Crystal record: CsRbNaScF6 (P4/nmm)

This crystal was built from Rb2NaScF6 (Fm-3m) by replacing 50% of the Rb by Cs in an ordered pattern, then rearranging the Cs and Rb atoms into a pattern of space group P4/nmm.

PBEsol: plane-wave DFT (VASP), gave the structure
PBE0: hybrid DFT (VASP), at the PBEsol geometry
PET-MAD-S 1.6: machine-learned potential, relaxed for itself

Computing times, on virtual CPUs of a shared server
Method | k-points | One run
PBEsol (VASP) | 4×4×3 | not given
r2SCAN (Quantum ESPRESSO) | 4×4×3 | 5.2 min on 16 CPUs
PBE0 (VASP) | 2×2×2 | not given
PET-MAD-S 1.6 | n/a | under 1 s on 1 CPU
One run is the wall time to compute the 20-atom cell from scratch, at fixed geometry with those k-points, plus any analysis of its bands, orbitals and charges, which differs between methods.

The crystal is tetragonal (P4/nmm). Its primitive cell in extended XYZ format, in Å:
20
Lattice="-4.3415 0 -4.3415 -4.3415 0 4.3415 0 8.6875 0" pbc="T T T"
F -2.318 4.414 0
F -6.66 8.617 0
F -4.342 4.414 2.023
F -4.342 8.617 -2.318
F -6.365 4.414 0
F -2.023 8.617 0
F 0 1.98 0
F -4.342 6.408 0
F 0 6.623 0
F -4.342 2.364 0
F -4.342 4.414 -2.023
F -4.342 8.617 2.318
Na 0 4.355 0
Na -4.342 8.677 0
Sc 0 8.629 0
Sc -4.342 4.403 0
Cs -2.171 2.172 2.171
Cs -2.171 2.172 -2.171
Rb -2.171 6.516 -2.171
Rb -2.171 6.516 2.171

Property | Method and value
Band gap (eV) | PBEsol gives 7.05, PBE0 gives 10.31
Formation energy (eV/atom) | PBEsol gives −3.337, PET-MAD-S 1.6 gives −3.619
Volume per atom (Å³) | PBEsol gives 16.37, PET-MAD-S 1.6 gives 16.39
Bulk modulus (GPa) | PET-MAD-S 1.6 gives 42

In PBEsol the gap is direct in this ordered cell; the valence edge is mainly F p; the conduction edge is mainly Sc d.

At 0 K, PET-MAD-S 1.6 finds no imaginary vibration in a supercell of 80 atoms.